Relaxed structures from a DFT study of Na on Ga's site in Ga2O3 (C2/m)

They can include metastable forms and reference structures, such as a clean host or a free molecule. Learned potentials proposed many of the starting structures, and made any amorphous part.

A periodic cell (Ga63NaO96, charge +1, atomic moments summing to 0.9 μB), relaxed in r2SCAN:
160
Lattice="0 -12.1589 0 10.8679 0 5.6456 -2.7772 -6.0795 11.2817" pbc="T T T"
O -0.324 -10.633 1.416
O -0.282 -7.6 1.402
O -0.285 -4.546 1.387
O -0.307 -1.547 1.399
Ga 0.671 -12.156 1.642
Ga 0.724 -9.129 1.682
Ga 0.709 -6.077 1.667
Ga 0.724 -3.04 1.675
O 3.556 -7.605 2.209
O 3.539 -4.645 2.247
O 3.323 -10.368 2.39
O 1.213 -12.195 3.415
O 1.18 -6.062 3.44
O 1.247 -3.028 3.439
O 1.087 -9.114 3.474
Ga 4.033 -10.61 4.005
Ga 4.068 -7.611 3.958
Ga 4.042 -4.544 4.015
O 5.069 -12.153 4.193
O 5.062 -3.018 4.211
O 5.072 -9.112 4.342
O 5.045 -6.069 4.274
Ga 7.006 -12.137 4.533
Ga 0.824 -13.685 4.584
Ga 0.824 -10.663 4.579
Ga 6.97 -9.117 4.623
Ga 0.812 -7.59 4.592
Ga 6.948 -6.103 4.643
Ga 0.813 -4.548 4.59
Ga 6.989 -3.092 4.583
Ga 4.467 -1.497 5.015
O 2.715 -7.604 5.245
O 8.824 -12.178 5.318
O 2.708 -10.675 5.332
O 8.841 -9.116 5.327
O 8.841 -6.082 5.331
O 2.713 -4.539 5.312
O 8.819 -3.051 5.327
O 2.691 -13.683 5.405
O 0.631 -12.172 5.992
O 6.78 -10.653 6.001
O 0.652 -9.132 6.012
O 6.798 -7.597 6.015
O 0.651 -6.07 5.985
O 6.762 -4.565 6.006
O 0.633 -3.042 5.999
O 6.654 -1.527 5.961
Ga 2.546 -9.138 6.619
Ga 2.547 -6.065 6.626
Ga 8.651 -10.636 6.718
Ga 8.691 -7.604 6.719
Ga 8.66 -4.566 6.718
Ga 8.678 -1.53 6.682
Ga 2.461 -12.167 6.756
Ga 2.463 -3.043 6.775
O 4.474 -12.259 6.932
O 4.47 -2.957 6.941
O -1.698 -13.685 7.002
O -1.675 -10.637 7.035
O -1.69 -7.615 7.02
O 4.448 -6.083 7.031
O -1.691 -4.572 6.977
O 4.441 -9.14 7.059
Ga -0.717 -15.21 7.305
Ga -0.709 -12.174 7.297
Ga 5.44 -10.674 7.292
Ga -0.672 -9.121 7.319
Ga 5.46 -7.611 7.282
Ga -0.698 -6.086 7.282
Ga 5.422 -4.544 7.309
Ga 5.566 -13.691 7.487
O 2.206 -7.604 7.744
O 8.254 -12.188 7.849
O 2.136 -13.678 7.917
O 2.185 -10.63 7.864
O 8.282 -9.117 7.877
O 8.297 -6.08 7.866
O 2.218 -4.583 7.871
O 8.243 -3.026 7.85
O -0.244 -15.215 9.066
O -0.22 -12.178 9.068
O 5.883 -10.677 9.073
O -0.285 -9.119 9.123
O 5.841 -7.6 9.079
O -0.279 -6.081 9.053
O 5.921 -4.536 9.073
O 5.998 -13.685 9.202
Ga 2.964 -7.573 9.366
Ga 8.765 -12.18 9.623
Ga 2.697 -10.654 9.611
Ga 8.821 -9.129 9.634
Ga 8.789 -6.071 9.633
Ga 8.753 -3.035 9.625
Ga 2.645 -13.694 9.678
Ga 2.608 -4.548 9.68
O 3.673 -15.199 9.884
O 9.781 -13.691 9.892
O 3.673 -12.181 9.892
O 9.777 -10.674 9.915
O 9.771 -7.588 9.937
O 9.78 -4.54 9.882
O 3.664 -9.135 9.971
O 3.684 -6.031 9.963
Ga -0.585 -13.714 10.228
Ga -0.592 -10.679 10.207
Ga 5.599 -9.138 10.241
Ga -0.736 -7.562 10.236
Ga -0.567 -16.748 10.279
Ga 5.553 -15.224 10.305
Ga 5.561 -12.156 10.31
Ga 5.589 -6.063 10.251
O 1.297 -7.47 10.382
O 1.276 -16.616 10.917
O 1.3 -13.677 10.945
O 1.336 -10.696 10.898
O 7.459 -9.141 10.921
O 7.445 -6.091 10.928
O 7.449 -15.208 10.957
O 7.456 -12.159 10.955
O -0.783 -15.178 11.617
O -0.738 -12.132 11.63
O 5.398 -10.66 11.642
O 1.863 -7.735 11.594
O 5.4 -7.641 11.632
O -0.872 -6.137 11.562
O 5.409 -4.556 11.64
O 5.382 -13.686 11.681
O -0.612 -9.033 11.732
Ga 1.145 -12.259 12.329
Ga 7.303 -10.652 12.329
Ga 1.241 -9.427 12.309
Ga 7.275 -7.612 12.332
Ga 7.281 -4.561 12.349
Ga 1.124 -15.266 12.355
Ga 7.267 -13.686 12.361
O 3.059 -15.237 12.68
O 3.062 -12.194 12.661
Na 1.016 -6.086 12.718
O 3.086 -9.232 12.864
O 3.173 -6.115 12.856
Ga 4.093 -16.736 12.965
Ga 4.044 -13.724 12.984
Ga 4.134 -10.735 12.998
Ga 4.101 -7.657 12.979
O 6.912 -15.202 13.507
O 6.911 -12.153 13.503
O 6.887 -9.145 13.471
O 6.9 -6.088 13.483
O 4.614 -16.685 14.736
O 4.541 -13.68 14.746
O 4.613 -10.695 14.759
O 4.62 -7.644 14.759
Ga 7.324 -9.154 15.245
Ga 7.387 -15.199 15.283
Ga 7.371 -12.162 15.28
Ga 7.362 -6.066 15.259
O 8.283 -7.631 15.537
O 8.368 -16.723 15.55
O 8.375 -13.671 15.553
O 8.367 -10.635 15.583

A periodic cell (Ga31NaO48, charge +1, atomic moments summing to 0.9 μB), relaxed in r2SCAN:
80
Lattice="7.5168 1.5199 -5.6385 -6.1282 7.5993 -0.0024 4.7396 7.5993 5.6432" pbc="T T T"
Ga 5.36 5.973 -4.759
Ga 5.353 2.994 -4.634
O 7.336 2.97 -4.306
O 1.03 7.616 -4.213
O 3.525 7.979 -4.202
Ga 2.205 6.185 -4.025
Ga 1.994 9.066 -3.678
O 5.007 4.526 -3.505
O 4.745 7.481 -3.474
O 4.964 1.522 -3.436
O 2.587 3.204 -2.347
O 2.551 6.186 -2.196
O 8.703 7.597 -2.195
O 2.536 12.183 -2.205
O 2.572 9.157 -1.995
Ga 5.42 4.585 -1.716
Ga -0.7 6.086 -1.694
Ga -0.725 9.183 -1.656
Ga 5.334 10.677 -1.73
Ga 5.34 7.636 -1.625
O 6.375 9.139 -1.555
O 6.386 6.142 -1.459
O 0.332 4.602 -1.388
O 0.315 10.679 -1.403
O 6.424 12.125 -1.432
Ga 2.279 1.727 -1.267
O 0.238 7.638 -1.241
Ga 2.233 4.654 -1.087
Ga 8.317 6.1 -1.053
Ga 8.317 9.1 -1.06
Ga 2.207 10.701 -0.956
Ga 2.186 7.622 -0.915
O -2.076 5.883 -0.48
O -2.126 9.324 -0.484
O 4.112 4.636 -0.379
O 10.254 9.098 -0.36
O 4.091 13.7 -0.371
O 4.093 7.637 -0.283
O 4.115 10.681 -0.316
O 8.193 13.474 0.238
O 2.008 3.128 0.271
O 8.143 7.616 0.343
O 8.179 10.58 0.295
O 2.031 12.196 0.337
O 2.064 6.108 0.377
O 2.064 9.167 0.44
Na -2.24 7.663 0.882
Ga -2.252 10.684 1.01
Ga 3.963 12.207 1.046
Ga 3.908 15.204 1.018
Ga 3.956 6.115 1.076
Ga 3.955 9.157 1.098
O -0.178 7.582 1.342
O -0.341 10.604 1.315
O 5.863 12.28 1.334
O -0.297 4.547 1.376
O 5.866 6.106 1.387
O 5.881 9.146 1.367
Ga 6.81 10.732 1.537
Ga 0.749 3.02 1.644
Ga 0.65 12.13 1.577
Ga 0.745 6.032 1.679
Ga 6.859 7.62 1.704
Ga 0.714 9.144 1.68
O 3.596 4.617 2.211
O -2.838 9.319 2.22
O 3.643 10.685 2.216
O 3.518 13.712 2.196
O 3.647 7.624 2.26
O 1.186 12.016 3.312
O 1.207 9.064 3.42
O 1.147 15.191 3.532
Ga 4.127 7.591 4.03
Ga 4.122 10.653 3.975
Ga -2.061 12.152 3.987
O 5.134 9.126 4.281
O -1.008 13.655 4.364
Ga 0.815 10.546 4.545
Ga 0.899 13.471 4.45
O 2.774 10.531 5.24

A periodic cell (Ga63NaO96, charge +1, atomic moments summing to 0.9 μB), relaxed in r2SCAN:
160
Lattice="0 -12.1589 0 10.8679 0 5.6456 -2.7772 -6.0795 11.2817" pbc="T T T"
O -0.205 -10.71 1.362
O -0.286 -7.623 1.394
O -0.288 -4.523 1.391
O 2.134 -1.126 1.449
Ga 0.769 -2.989 1.638
Ga 0.742 -9.143 1.675
Ga 0.675 -6.069 1.664
Ga 0.572 -12.236 1.972
O 3.556 -7.591 2.211
O 3.564 -4.57 2.18
O 3.334 -1.629 2.184
O 3.359 -10.465 2.264
O 1.166 -6.073 3.44
O 1.159 -3.017 3.45
O 1.139 -9.121 3.465
O 1.175 -12.142 3.65
Ga 3.979 -10.591 3.96
Ga 4.043 -7.596 3.979
Ga 4.018 -4.547 3.958
Ga 3.953 -1.483 4.026
O 5.003 -12.142 4.106
O 4.987 -2.986 4.191
O 5.038 -9.114 4.289
O 5.022 -6.062 4.288
Ga 6.931 -12.156 4.598
Ga 6.938 -9.121 4.625
Ga 0.816 -7.585 4.597
Ga 6.935 -6.081 4.611
Ga 0.817 -4.551 4.579
Ga 6.917 -3.042 4.605
Ga 0.78 -13.702 4.695
Ga 0.797 -10.608 4.697
O 2.683 -13.681 5.348
O 8.844 -12.166 5.293
O 2.709 -10.629 5.336
O 8.846 -9.149 5.307
O 2.704 -7.601 5.294
O 8.817 -6.087 5.308
O 2.702 -4.557 5.292
O 8.816 -3.04 5.296
O 6.774 -10.661 5.995
O 0.649 -9.112 6.006
O 6.784 -7.607 6.015
O 0.649 -6.082 6.02
O 6.764 -4.551 5.995
O 0.647 -3.05 6.005
O 6.746 -1.507 5.985
O 0.633 -12.162 6.091
Ga 2.527 -12.156 6.736
Ga 8.689 -10.659 6.68
Ga 2.557 -9.117 6.704
Ga 8.677 -7.607 6.702
Ga 2.545 -6.085 6.676
Ga 8.673 -4.555 6.698
Ga 2.541 -3.055 6.724
Ga 8.623 -1.531 6.688
O 4.455 -12.165 6.98
O 4.46 -9.12 7.039
O 4.454 -3.055 7.01
O 10.501 -1.535 7.042
O -1.671 -7.606 7.065
O 4.442 -6.088 7.063
O -1.666 -4.593 7.065
Ga -0.74 -15.182 7.23
Ga -0.729 -9.168 7.242
Ga 5.431 -13.686 7.322
Ga -0.739 -12.175 7.327
Ga 5.449 -10.647 7.311
Ga 5.454 -7.604 7.322
Ga 5.453 -4.569 7.319
Ga -0.654 -6.104 7.353
O 8.332 -9.145 7.845
O 2.206 -13.695 7.875
O 8.316 -12.154 7.855
O 2.202 -10.63 7.866
O 2.182 -7.591 7.857
O 8.314 -6.08 7.859
O 2.177 -4.586 7.862
O 8.245 -3.048 7.853
O -0.22 -15.09 8.975
O -0.217 -9.264 8.983
O 5.936 -13.691 9.083
O -0.225 -12.199 9.074
O 5.927 -10.652 9.084
O 5.914 -7.593 9.1
O 5.899 -4.59 9.099
O -0.262 -6.115 9.196
Ga 8.74 -12.155 9.648
Ga 2.685 -10.658 9.624
Ga 8.78 -9.125 9.624
Ga 2.649 -7.639 9.627
Ga 8.79 -6.077 9.634
Ga 2.649 -4.549 9.635
Ga 8.767 -3.038 9.608
Ga 2.651 -13.698 9.651
O -2.425 -16.74 9.942
O 3.671 -15.21 9.917
O 9.758 -13.673 9.916
O 3.67 -12.184 9.903
O 9.769 -10.648 9.914
O 3.673 -9.135 9.928
O 9.77 -7.604 9.94
O 9.77 -4.549 9.934
O -2.428 -7.635 9.994
Ga -0.516 -16.563 10.058
Ga -0.519 -7.815 10.122
O 3.601 -6.095 10.066
Ga 5.572 -15.209 10.243
Ga 5.555 -12.174 10.244
Ga -0.605 -10.734 10.218
Ga 5.575 -9.133 10.239
Ga -0.598 -13.667 10.254
Ga 5.577 -6.092 10.278
O 1.241 -16.553 10.814
O 1.259 -7.799 10.828
O 7.452 -15.215 10.94
O 1.31 -13.674 10.94
O 7.409 -12.166 10.941
O 1.34 -10.725 10.903
O 7.451 -9.127 10.941
O 7.466 -6.091 10.955
O -0.756 -9.316 11.538
O -0.775 -15.19 11.582
O 5.37 -13.71 11.649
O -0.761 -12.201 11.642
O 5.367 -10.632 11.65
O 5.423 -7.616 11.647
O 5.428 -4.566 11.647
Ga 1.163 -9.219 12.196
Na 1.151 -6.03 12.204
Ga 1.128 -15.205 12.322
Ga 7.228 -13.697 12.34
Ga 1.142 -12.189 12.327
Ga 7.231 -10.651 12.348
Ga 7.297 -7.608 12.346
Ga 7.298 -4.584 12.347
O 9.125 -13.674 12.631
O 9.133 -10.673 12.626
O 3.215 -6.077 12.647
O 3.051 -15.22 12.674
O 3.054 -12.17 12.666
O 3.03 -9.099 12.681
Ga 4.134 -16.674 12.974
Ga 4.04 -13.689 12.966
Ga 4.028 -10.641 12.954
Ga 4.129 -7.645 12.972
O 6.916 -15.235 13.506
O 6.854 -12.179 13.49
O 6.92 -9.114 13.512
O 6.95 -6.1 13.529
O 4.548 -16.714 14.748
O 4.523 -13.685 14.739
O 4.497 -10.633 14.728
O 4.539 -7.606 14.748
Ga 7.395 -15.233 15.279
Ga 7.339 -12.189 15.255
Ga 7.387 -9.138 15.29
Ga 7.438 -6.11 15.303
O 8.36 -13.692 15.541
O 8.35 -10.683 15.52

A periodic cell (Ga31NaO48), relaxed in HSE06:
80
Lattice="7.5168 1.5199 -5.6385 -6.1282 7.5993 -0.0024 4.7396 7.5993 5.6432" pbc="T T T"
Ga 5.378 5.976 -4.764
Ga 5.37 2.997 -4.641
O 7.364 2.964 -4.295
O 1.055 7.619 -4.265
O 3.564 7.99 -4.166
Ga 2.198 6.183 -4.021
Ga 1.997 9.05 -3.662
O 4.993 1.532 -3.453
O 5.034 4.525 -3.51
O 4.722 7.478 -3.465
O 2.555 3.206 -2.348
O 2.523 6.183 -2.195
O 8.684 7.592 -2.175
O 2.474 12.199 -2.182
O 2.528 9.158 -1.974
Ga 5.317 10.689 -1.753
Ga 5.416 4.597 -1.718
Ga -0.69 6.098 -1.7
Ga -0.719 9.18 -1.663
Ga 5.33 7.656 -1.614
O 6.357 6.16 -1.45
O 6.336 9.158 -1.47
O 0.321 4.605 -1.389
O 0.243 7.644 -1.355
O 0.29 10.688 -1.391
O 6.401 12.138 -1.417
Ga 2.278 1.731 -1.275
Ga 2.223 4.66 -1.075
Ga 8.299 6.108 -1.052
Ga 8.295 9.108 -1.075
Ga 2.137 7.625 -0.9
Ga 2.187 10.71 -0.949
O -2.082 5.878 -0.501
O -2.137 9.319 -0.513
O 4.103 4.636 -0.39
O 10.259 9.109 -0.371
O 4.087 13.701 -0.377
O 4.071 7.64 -0.287
O 4.098 10.695 -0.321
O 8.195 13.486 0.245
O 2.007 3.133 0.27
O 8.178 10.585 0.308
O 2.06 6.104 0.38
O 8.145 7.622 0.358
O 2.019 12.2 0.352
O 2.057 9.179 0.461
Na -2.177 7.674 0.907
Ga -2.26 10.651 1.028
Ga 3.965 12.207 1.039
Ga 3.921 15.206 1.015
Ga 3.947 6.113 1.065
Ga 3.938 9.159 1.09
O -0.346 10.592 1.326
O 5.868 12.275 1.329
O -0.284 4.541 1.375
O 5.863 6.098 1.381
O -0.171 7.569 1.403
O 5.871 9.147 1.386
Ga 6.802 10.727 1.533
Ga 0.631 12.113 1.575
Ga 0.767 3.019 1.659
Ga 0.713 6.064 1.684
Ga 6.841 7.617 1.69
Ga 0.677 9.095 1.691
O 3.609 4.623 2.204
O -2.848 9.332 2.221
O 3.668 10.686 2.218
O 3.544 13.709 2.183
O 3.665 7.624 2.258
O 1.155 12.019 3.314
O 1.183 9.087 3.444
O 1.126 15.193 3.514
Ga 4.13 7.595 4.026
Ga 4.127 10.655 3.978
Ga -2.071 12.16 3.98
O 5.132 9.128 4.289
O -1.01 13.658 4.336
Ga 0.898 13.474 4.435
Ga 0.788 10.551 4.555
O 2.783 10.539 5.243

A periodic cell (Ga31NaO48, charge -1, net moment 1 μB), relaxed in HSE06:
80
Lattice="7.5168 1.5199 -5.6385 -6.1282 7.5993 -0.0024 4.7396 7.5993 5.6432" pbc="T T T"
O 3.398 6.022 -5.287
Ga 5.343 3.026 -4.594
Ga 5.307 6.1 -4.577
O 7.246 3.03 -4.259
O 1.099 7.582 -4.231
Ga 8.239 4.536 -3.972
Ga 2.099 6.068 -3.977
Ga 2.12 9.101 -4.014
O 5.023 1.499 -3.427
O 4.991 4.512 -3.44
O 4.82 7.382 -3.34
O 2.52 3.04 -2.234
O 2.452 6.072 -2.186
O 8.699 7.6 -2.184
O 2.5 9.099 -2.21
O 2.527 12.174 -2.19
Ga 5.454 4.569 -1.672
Ga 5.428 7.565 -1.692
Ga 5.42 10.656 -1.692
Ga -0.727 6.056 -1.637
Ga -0.715 9.154 -1.639
O 6.44 9.114 -1.505
O 0.292 4.55 -1.379
O 0.323 10.649 -1.367
O 6.451 6.074 -1.318
O 6.433 12.153 -1.346
Ga 2.206 4.533 -1.057
O 0.223 7.603 -1.145
Ga 2.22 7.592 -1.05
Ga 2.227 10.641 -1.07
Ga 2.218 1.5 -1.037
Ga 8.341 6.072 -1.019
Ga 8.337 9.123 -1.028
O 4.106 4.602 -0.387
O -2.072 5.889 -0.431
O 4.106 7.613 -0.358
O 10.24 9.108 -0.363
O -2.068 9.301 -0.436
O 4.103 10.632 -0.356
O 4.103 13.669 -0.368
O -4.262 7.593 0.204
O 2.007 3.083 0.335
O 2.081 9.135 0.345
O 2.075 6.084 0.351
O 8.19 7.609 0.36
O 8.174 10.603 0.36
O 2.06 12.164 0.383
Ga 3.964 6.088 1.018
Ga 3.962 9.118 1.036
Ga -2.219 10.617 1.035
Ga 3.956 15.193 1.043
Na -2.255 7.592 1.062
Ga 3.937 12.155 1.055
O -0.088 7.602 1.342
O 5.867 9.112 1.311
O -0.261 4.552 1.395
O 5.86 6.098 1.369
O -0.271 10.64 1.369
O 5.835 12.151 1.37
Ga 6.828 10.639 1.648
Ga 0.826 5.981 1.683
Ga 6.856 7.607 1.663
Ga 0.826 9.218 1.678
Ga 0.696 12.174 1.658
O 3.589 4.596 2.178
O 3.595 7.606 2.197
O 3.577 10.631 2.203
O 3.62 13.688 2.213
O -2.71 9.332 2.289
O 1.178 9.122 3.449
O 1.13 12.144 3.422
O 1.213 15.195 3.407
Ga -2.078 12.137 3.948
Ga 4.073 7.591 3.977
Ga 4.036 10.639 3.986
O 5.036 9.128 4.207
O -1.099 13.654 4.227
Ga 0.815 10.657 4.615
Ga 0.827 13.689 4.614
O 2.703 10.598 5.288

A periodic cell (Ga31NaO48, charge -2), relaxed in HSE06:
80
Lattice="7.5168 1.5199 -5.6385 -6.1282 7.5993 -0.0024 4.7396 7.5993 5.6432" pbc="T T T"
O 3.398 6.027 -5.295
Ga 5.341 3.029 -4.6
Ga 5.317 6.101 -4.586
O 1.118 7.595 -4.254
O 7.25 3.043 -4.247
Ga 8.243 4.562 -3.958
Ga 2.115 6.081 -3.965
Ga 2.142 9.119 -3.997
O 5.001 1.515 -3.444
O 4.984 4.517 -3.442
O 4.77 7.374 -3.339
O 2.509 3.046 -2.225
O 2.482 6.066 -2.18
O 8.717 7.583 -2.163
O 2.532 9.112 -2.199
O 2.515 12.181 -2.174
Ga 5.444 4.57 -1.672
Ga -0.716 6.072 -1.651
Ga 5.405 7.578 -1.691
Ga -0.709 9.146 -1.654
Ga 5.411 10.65 -1.703
O 0.29 4.555 -1.38
O 0.264 7.608 -1.363
O 6.402 9.113 -1.405
O 0.316 10.653 -1.373
O 6.431 12.147 -1.353
O 6.434 6.083 -1.331
Ga 8.329 9.123 -1.057
Ga 2.22 1.5 -1.036
Ga 2.198 4.544 -1.039
Ga 8.335 6.084 -1.017
Ga 2.185 7.595 -1.035
Ga 2.221 10.642 -1.048
O 4.106 4.592 -0.379
O -2.063 5.893 -0.441
O 10.246 9.108 -0.356
O -2.065 9.301 -0.448
O 4.114 13.669 -0.358
O 4.09 7.611 -0.349
O 4.105 10.644 -0.348
O -4.255 7.595 0.206
O 2.001 3.08 0.335
O 2.053 6.071 0.357
O 8.179 7.606 0.364
O 2.058 9.146 0.352
O 8.165 10.61 0.364
O 2.041 12.165 0.382
Ga 3.932 6.085 1.026
Ga 3.932 9.122 1.039
Ga -2.213 10.609 1.036
Ga 3.937 12.159 1.046
Ga 3.957 15.199 1.048
Na -2.216 7.594 1.061
O 5.843 9.113 1.349
O -0.274 4.565 1.411
O 5.845 6.085 1.365
O -0.139 7.597 1.443
O -0.283 10.622 1.379
O 5.842 12.163 1.373
Ga 0.742 6.079 1.689
Ga 6.839 7.599 1.657
Ga 0.74 9.115 1.683
Ga 6.823 10.639 1.653
Ga 0.683 12.15 1.661
O 3.594 4.587 2.181
O 3.594 7.606 2.204
O 3.59 10.644 2.205
O 3.608 13.682 2.196
O -2.751 9.334 2.29
O 1.129 12.142 3.423
O 1.201 15.193 3.402
O 1.198 9.139 3.467
Ga -2.083 12.132 3.949
Ga 4.07 7.588 3.981
Ga 4.035 10.643 3.986
O 5.031 9.128 4.219
O -1.096 13.65 4.222
Ga 0.819 10.645 4.612
Ga 0.834 13.687 4.611
O 2.716 10.602 5.295

A periodic cell (Ga31NaO48, charge -1, net moment 1 μB), relaxed in HSE06:
80
Lattice="7.5168 1.5199 -5.6385 -6.1282 7.5993 -0.0024 4.7396 7.5993 5.6432" pbc="T T T"
O 3.389 6.032 -5.303
Ga 5.318 3.027 -4.598
Ga 5.298 6.105 -4.593
O 7.224 3.046 -4.252
O 1.095 7.58 -4.259
Ga 8.192 4.575 -3.987
Ga 2.108 6.074 -3.971
Ga 2.091 9.107 -4.011
O 4.959 4.521 -3.452
O 4.982 1.514 -3.433
O 4.771 7.374 -3.332
O 2.521 3.048 -2.198
O 2.475 6.071 -2.184
O 8.733 7.573 -2.176
O 2.542 9.121 -2.221
O 2.622 12.123 -2.228
Ga 5.444 4.566 -1.699
Ga -0.72 6.072 -1.653
Ga 5.411 7.546 -1.685
Ga -0.717 9.139 -1.647
Ga 5.486 10.637 -1.515
O 0.28 4.551 -1.373
O 6.466 6.057 -1.363
O 0.26 7.607 -1.354
O 6.42 9.088 -1.421
O 0.31 10.653 -1.382
O 6.444 12.163 -1.359
Ga 2.187 7.601 -1.052
Ga 8.354 9.11 -1.054
Ga 2.205 10.624 -1.052
Ga 2.209 1.501 -1.026
Ga 2.177 4.56 -1.043
Ga 8.362 6.065 -1.04
O 4.106 4.62 -0.399
O -2.071 5.892 -0.447
O -2.061 9.305 -0.407
O 4.113 13.654 -0.365
O 4.094 7.61 -0.347
O 10.245 9.107 -0.349
O 4.095 10.638 -0.328
O -4.262 7.61 0.222
O 2.065 9.139 0.346
O 2.044 12.154 0.349
O 2.022 3.075 0.37
O 2.051 6.077 0.361
O 8.185 7.596 0.357
O 8.156 10.605 0.362
Ga -2.167 10.717 0.93
Ga 3.934 6.106 1.034
Na -2.227 7.556 1.038
Ga 3.936 9.113 1.058
Ga 3.935 12.164 1.064
Ga 3.94 15.197 1.058
O 5.85 9.119 1.347
O -0.292 4.581 1.411
O 5.851 6.092 1.353
O -0.287 10.621 1.382
O 5.842 12.15 1.374
O -0.162 7.624 1.467
Ga 0.691 12.159 1.649
Ga 0.727 6.096 1.685
Ga 6.848 7.604 1.658
Ga 0.762 9.123 1.686
Ga 6.838 10.637 1.68
O 3.619 4.573 2.171
O 3.582 7.607 2.213
O 3.57 10.641 2.202
O 3.587 13.677 2.198
O -2.67 9.344 2.352
O 1.129 12.147 3.412
O 1.202 15.205 3.41
O 1.202 9.136 3.471
Ga 4.068 7.598 3.989
Ga 4.022 10.644 3.981
Ga -2.077 12.15 3.951
O 5.028 9.137 4.221
O -1.094 13.662 4.218
Ga 0.837 10.654 4.608
Ga 0.831 13.692 4.606
O 2.71 10.605 5.294

A periodic cell (Ga31NaO48, charge +2, net moment 2 μB), relaxed in HSE06:
80
Lattice="7.5168 1.5199 -5.6385 -6.1282 7.5993 -0.0024 4.7396 7.5993 5.6432" pbc="T T T"
O 3.556 6.193 -5.177
Ga 5.374 5.73 -4.596
Ga 5.22 2.901 -4.534
O 1.038 7.527 -4.251
O 7.129 3.01 -4.239
Ga 8.212 4.477 -3.966
Ga 2.11 6.052 -4.003
Ga 1.981 9.079 -3.974
O 4.878 1.406 -3.408
O 4.868 4.453 -3.379
O 2.472 3.028 -2.19
O 2.512 6.096 -2.214
O 8.723 7.552 -2.21
O 2.616 9.089 -2.24
O 2.656 12.048 -2.227
Ga -0.387 6.145 -1.977
Ga 5.428 4.563 -1.63
Ga -0.782 9.133 -1.61
O 6.452 6.075 -1.456
O 6.412 9.094 -1.462
O 0.323 7.67 -1.374
O 0.286 10.631 -1.406
Ga 5.485 10.662 -1.426
O 0.284 4.598 -1.342
O 6.451 12.198 -1.262
Ga 8.36 9.129 -1.163
Ga 8.371 6.007 -1.124
Ga 2.209 4.563 -1.047
Ga 2.236 7.613 -1.045
Ga 2.18 10.582 -1.045
Ga 2.201 1.521 -0.915
O -2.049 6.178 -0.878
Ga 5.872 7.568 -0.603
O 4.085 4.624 -0.368
O 4.062 13.649 -0.401
O 10.169 9.086 -0.332
O -2.076 9.276 -0.324
O 4.08 10.617 -0.276
O 4.085 7.608 -0.239
O -1.542 5.96 0.288
O 2.004 6.077 0.35
O 8.006 7.605 0.286
O 2.035 9.137 0.339
O 1.998 12.147 0.326
O 2.002 3.064 0.382
O -4.247 7.553 0.353
O 8.144 10.646 0.358
Ga -2.174 10.734 0.948
Ga 3.889 12.133 1.007
Ga 3.904 15.166 0.952
Ga 3.827 6.133 1.115
Ga 3.851 9.136 1.138
O 5.859 6.208 1.268
O 5.854 9.06 1.277
O -0.305 10.667 1.408
O 5.816 12.156 1.398
O -0.237 7.623 1.525
O -0.327 4.467 1.554
Na -2.411 7.539 1.597
Ga 0.69 9.128 1.639
Ga 0.666 12.213 1.642
Ga 0.657 6.077 1.656
Ga 6.812 10.627 1.678
Ga 6.944 7.638 1.833
O 3.505 13.675 2.089
O 3.612 4.599 2.175
O 3.565 10.671 2.237
O 3.515 7.637 2.271
O -2.713 9.483 2.48
O 1.197 9.156 3.424
O 1.034 12.227 3.45
O 1.138 15.22 3.554
Ga -2.118 12.129 3.937
Ga 4.009 7.639 4.024
Ga 4.08 10.66 3.98
O 5.019 9.134 4.287
O -1.207 13.677 4.265
Ga 0.837 10.646 4.528
Ga 0.615 13.72 4.664
O 2.694 10.614 5.244

A periodic cell (Ga31NaO48, charge +4, net moment 4 μB), relaxed in HSE06:
80
Lattice="7.5168 1.5199 -5.6385 -6.1282 7.5993 -0.0024 4.7396 7.5993 5.6432" pbc="T T T"
O 3.593 6.166 -5.495
Ga 5.244 3.006 -4.695
Ga 5.326 5.878 -4.462
O 7.108 3.087 -4.31
O 1.078 7.583 -4.238
Ga 2.308 6.213 -4.137
O 4.835 4.407 -3.432
O 4.752 7.239 -3.363
O -0.875 9.025 -3.359
Ga 1.122 9.182 -3.321
O 2.601 3.122 -2.29
O 2.629 12.062 -2.282
Ga 0.184 6.108 -2.196
O 2.188 6.154 -2.241
O 8.719 7.532 -2.232
O 2.5 9.088 -2.155
Ga 5.477 4.455 -1.71
Ga 5.456 7.474 -1.705
O 6.451 9.055 -1.655
Ga -0.849 9.05 -1.47
O 0.329 10.509 -1.456
Ga 5.559 10.639 -1.491
O 6.475 5.967 -1.386
O 6.522 12.178 -1.385
O 0.334 4.566 -1.272
Ga 2.209 1.67 -1.232
Ga 8.362 5.996 -1.118
O 0.252 7.603 -1.085
Ga 8.343 9.046 -1.097
Ga 2.262 4.56 -1.02
Ga 2.295 10.621 -1.013
Ga 2.323 7.646 -0.914
O 4.14 4.571 -0.425
O 4.184 7.583 -0.353
O 10.223 9.084 -0.363
O 4.093 13.612 -0.427
O -2.221 9.175 -0.334
O 4.184 10.627 -0.309
O 2.02 3.101 0.33
O 2.152 6.074 0.337
O 8.195 7.586 0.337
O 8.161 10.58 0.286
O 2.086 12.103 0.288
O 2.173 9.154 0.395
O -4.138 7.015 0.572
O -4.397 8.157 0.817
Ga 3.937 15.105 0.901
Ga -2.222 10.72 0.954
Ga 3.992 12.148 1.017
Ga 4.021 6.119 1.052
Ga 4.039 9.136 1.11
O -0.026 7.554 1.225
Na -2.12 7.566 1.331
O 5.949 9.138 1.344
O -0.303 10.546 1.29
O 5.946 12.295 1.327
O -0.308 4.545 1.374
O 5.913 6.069 1.435
Ga 0.695 12.086 1.49
Ga 0.685 3 1.609
Ga 0.856 5.945 1.628
Ga 6.895 7.602 1.65
Ga 6.846 10.731 1.598
Ga 0.854 9.158 1.651
O 3.627 4.595 2.138
O 3.661 7.618 2.208
O 3.715 10.67 2.215
O 3.661 13.669 2.165
O -2.653 9.416 2.411
O 1.258 12.034 3.248
O 1.224 9.054 3.41
O 1.165 15.143 3.514
Ga -2.119 12.087 3.904
Ga 4.047 7.62 3.987
Ga 4.083 10.685 3.997
Ga 0.641 13.47 4.174
O 5.075 9.126 4.28
O -1.172 13.634 4.276
Ga 0.9 10.585 4.504
O 2.719 10.632 5.268
